Monoclinic Al3BAs2P2 from first principles

This crystal was built from Ga3BAs4 (Cm; itself made from GaAs by substitution) by replacing Ga by Al, then replacing 50% of the As by P in an ordered pattern.

Structure relaxed by r2SCAN in the program VASP. Also run on that structure: G0W0@r2SCAN (VASP). Relaxed separately: PBEsol (GPAW).

Computing times, on virtual CPUs of a shared Intel Xeon server
Method | k-points | One run
r2SCAN (VASP) | 8×8×4 | not given
r2SCAN (GPAW) | 8×8×4 | 6.6 min on 2 CPUs
PBEsol (GPAW) | 8×8×4 | 2.5 min on 2 CPUs
mBJ (VASP) | 8×8×4 | not given
HSE06 (VASP) | 4×4×2 | not given
DSH (VASP) | 4×4×2 | not given
G0W0@r2SCAN (VASP) | 4×4×2 | not given
One run is the wall time to compute the 8-atom cell from scratch, at fixed geometry with those k-points, plus any analysis of its bands, orbitals and charges, which differs between methods. One run of DSH (VASP) leaves out the run for its permittivity.

The G0W0@r2SCAN gap is rough, as its basis and k-mesh aren't fully converged. The formation energy's elemental references include orthorhombic P.

The crystal is monoclinic, Cm (No. 8), with a = 12.597 Å, b = 3.772 Å, c = 6.591 Å, β = 99.4°. Its sites are B 2a (0.0018, 0, 0.987); Al 2a (0.4966, 0, 0.508), 2a (0.7506, 0, 0.246), 2a (0.2490, 0, 0.755); As 2a (0.8331, 0, 0.941), 2a (0.5540, 0, 0.157); P 2a (0.3070, 0, 0.439), 2a (0.0579, 0, 0.718).

Method | Band gap (eV) | Formation energy (eV/atom) | Volume per atom (Å³) | Bulk modulus (GPa)
r2SCAN | 1.27 | −0.448 | 19.31 | 93
G0W0@r2SCAN | 1.85 | n/a | n/a | n/a
PBEsol | 0.85 | −0.302 | 19.27 | 89

In r2SCAN the gap is indirect; the valence edge is mainly As p and P p. GAM in the program VASP disagrees on the formation energy, giving 0.173 eV/atom.

At 0 K, PBEsol finds no imaginary vibration at the zone centre. Its r2SCAN energy of mixing from Al3BAs4 and Al3BP4 in the Cm structure is −7 meV/atom.